Relaxed structures: NiPt

In NiPt, every Ni atom was replaced by Al, Fe, Co or Cu. Each began in the structure of NiPt, and the atoms and the lattice relaxed within its symmetry.

AlPt (R-3m), relaxed in PBE (VASP):
{"group": "R-3m", "cell": {"a": 2.935, "c": 12.175}, "sites": [["Al", "3b", 0, 0, 0.5], ["Pt", "3a", 0, 0, 0]]}
